Relaxed structures: Hf3Ni4Si4

One point defect at a time was put into Hf3Ni4Si4: Ni vacancy; Hf vacancy (12-fold site). The perfect cell has 33 atoms. Its lattice was held, and the atoms relaxed.

A neutral Ni vacancy in Hf3Ni4Si4 (Immm), 33-atom cell, relaxed in r2SCAN:
32
Lattice="1.9131 3.1661 -6.2826 -1.9131 -3.1661 -6.2826 -7.6526 6.3322 0" pbc="T T T"
Hf -3.842 3.179 -10.968
Ni -1.916 1.26 -10.355
Ni -5.743 5.055 -10.317
Si -0.004 -0.005 -9.854
Si -5.774 3.103 -8.957
Si -1.916 3.175 -8.981
Ni -3.826 1.91 -8.498
Ni 0.003 1.907 -8.48
Ni -7.642 4.38 -8.513
Ni -3.838 4.456 -8.526
Hf -1.916 0.005 -7.873
Hf -5.723 6.383 -7.875
Si -3.839 -1.214 -6.299
Si -3.816 1.234 -6.275
Si 0 1.214 -6.257
Hf -5.714 3.179 -6.265
Hf -1.91 3.177 -6.294
Hf 1.887 3.162 -6.254
Si -7.658 5.08 -6.316
Si -3.81 5.13 -6.313
Si -3.834 7.598 -6.284
Hf -1.905 -0.015 -4.688
Hf -5.734 6.27 -4.663
Ni -3.837 1.91 -4.073
Ni -7.673 4.409 -4.096
Ni -3.803 4.413 -4.109
Ni 0.008 1.892 -4.04
Si -5.742 3.237 -3.587
Si -1.907 3.156 -3.603
Si -7.613 6.273 -2.667
Ni -1.912 1.266 -2.227
Hf -3.839 3.231 -1.607

A neutral Ni vacancy in Hf3Ni4Si4 (Immm), 33-atom cell, relaxed in PBEsol:
32
Lattice="1.9068 3.1542 -6.2607 -1.9068 -3.1542 -6.2607 -7.6274 6.3085 0" pbc="T T T"
Hf -3.833 3.171 -10.937
Ni -1.91 1.252 -10.319
Ni -5.72 5.033 -10.284
Si -7.632 6.296 -9.815
Si -1.911 3.164 -8.953
Si -5.764 3.078 -8.923
Ni -3.811 1.901 -8.47
Ni -0.001 1.898 -8.451
Ni -7.617 4.357 -8.477
Ni -3.83 4.437 -8.499
Hf -1.911 0.004 -7.838
Hf -5.707 6.36 -7.842
Si -3.828 -1.212 -6.274
Si -3.804 1.235 -6.252
Hf -1.905 3.167 -6.273
Si -7.632 5.059 -6.292
Si -3.796 5.113 -6.297
Si -3.819 7.591 -6.283
Si -0.003 1.215 -6.235
Hf -5.69 3.175 -6.239
Hf 1.876 3.155 -6.228
Hf -1.898 -0.012 -4.674
Hf -5.713 6.256 -4.659
Ni -3.829 1.906 -4.057
Ni -7.651 4.388 -4.088
Ni -3.787 4.396 -4.104
Ni 0.008 1.878 -4.02
Si -1.9 3.139 -3.589
Si -5.723 3.243 -3.56
Si -7.577 6.229 -2.654
Ni -1.9 1.254 -2.215
Hf -3.823 3.22 -1.597

A neutral Hf vacancy (12-fold site) in Hf3Ni4Si4 (Immm), 33-atom cell, relaxed in r2SCAN:
32
Lattice="1.9131 3.1661 -6.2826 -1.9131 -3.1661 -6.2826 -7.6526 6.3322 0" pbc="T T T"
Hf -3.86 3.134 -10.988
Ni -5.737 5.071 -10.368
Ni -1.879 1.26 -10.338
Si -7.569 6.347 -9.751
Si -5.757 3.159 -9.003
Si -1.913 3.166 -8.987
Ni -3.832 1.894 -8.5
Ni -0.009 1.944 -8.5
Ni -7.67 4.423 -8.512
Ni -3.817 4.388 -8.5
Hf -1.913 0.022 -7.868
Si -3.811 -1.234 -6.269
Si -3.842 1.234 -6.269
Si 0.072 1.234 -6.322
Hf -5.778 3.139 -6.261
Hf -9.527 3.193 -6.261
Hf -1.913 3.166 -6.282
Si -7.591 5.139 -6.329
Si -3.898 5.099 -6.322
Si -3.888 7.525 -6.329
Hf -1.88 0.032 -4.705
Hf -5.739 6.332 -4.717
Ni -3.86 1.906 -4.055
Ni 0.032 1.933 -4.059
Ni -7.655 4.428 -4.086
Ni -3.859 4.399 -4.059
Si -1.913 3.166 -3.597
Si -5.823 3.151 -3.469
Si -7.635 6.339 -2.721
Ni -1.907 1.272 -2.217
Ni -5.722 5.075 -2.229
Hf -3.826 3.145 -1.586

A neutral Hf vacancy (12-fold site) in Hf3Ni4Si4 (Immm), 33-atom cell, relaxed in PBEsol:
32
Lattice="1.9068 3.1542 -6.2607 -1.9068 -3.1542 -6.2607 -7.6274 6.3085 0" pbc="T T T"
Hf -3.85 3.119 -10.958
Ni -1.872 1.254 -10.303
Ni -5.718 5.051 -10.338
Si -7.542 6.323 -9.714
Si -5.737 3.147 -8.97
Si -1.907 3.154 -8.962
Ni -3.82 1.887 -8.469
Ni -0.007 1.939 -8.47
Ni -7.642 4.404 -8.478
Ni -3.807 4.37 -8.47
Hf -1.905 0.023 -7.833
Si 0.08 1.237 -6.301
Hf -1.907 3.154 -6.263
Si -7.558 5.122 -6.31
Si -3.894 5.071 -6.301
Si -3.884 7.495 -6.31
Si -3.798 -1.233 -6.247
Si -3.829 1.233 -6.247
Hf -5.763 3.117 -6.235
Hf -9.491 3.191 -6.235
Hf -1.87 0.035 -4.697
Hf -5.721 6.308 -4.698
Ni -7.63 4.412 -4.078
Ni -3.849 1.9 -4.042
Ni 0.034 1.928 -4.046
Ni -3.848 4.38 -4.046
Si -1.907 3.154 -3.583
Si -5.806 3.14 -3.453
Si -7.611 6.315 -2.709
Ni -1.901 1.267 -2.208
Ni -5.706 5.058 -2.218
Hf -3.815 3.131 -1.573
